CaTiFe4 (F-43m)

CaTiFe4 was derived from CaZrFe4 (F-43m; itself made from YFe2 by substitution) by replacing Zr by Ti.

How was it computed?
PBEsol: plane-wave DFT (GPAW), gave the structure
MACE-MPA-0: machine-learned potential, relaxed for itself

Computing times, on virtual CPUs of a shared server
Method | k-points | One run
PBEsol (GPAW) | 10×10×10 | 1.8 min on 6 CPUs
MACE-MPA-0 | n/a | under 1 s on 1 CPU
One run is the wall time to compute the 6-atom cell from scratch, at fixed geometry with those k-points, plus any analysis of its bands, orbitals and charges, which differs between methods.

Bulk CaTiFe4 was computed with parallel spins. At its relaxed geometry under PBEsol, one antiparallel start ends about 130 meV per magnetic atom higher, and no other order was tried.

What does the calculation predict?
Property | Method and value
Formation energy (eV/atom) | MACE-MPA-0 gives 0.085
Volume per atom (Å³) | MACE-MPA-0 gives 14.56
Bulk modulus (GPa) | MACE-MPA-0 gives 111

What is known of its stability?
At 0 K, MACE-MPA-0 finds no imaginary vibration in a supercell of 48 atoms. In PBEsol it is unstable against its elements.

Where are the atoms?
data_CaTiFe4
_symmetry_space_group_name_H-M 'F-43m'
_symmetry_Int_Tables_number 216
_cell_length_a 6.898
_cell_length_b 6.898
_cell_length_c 6.898
_cell_angle_alpha 90
_cell_angle_beta 90
_cell_angle_gamma 90
loop_
_atom_site_label
_atom_site_fract_x
_atom_site_fract_y
_atom_site_fract_z
Ca1 0 0 0.5
Fe1 0.1244 0.1244 0.1244
Ti1 0.25 0.25 0.75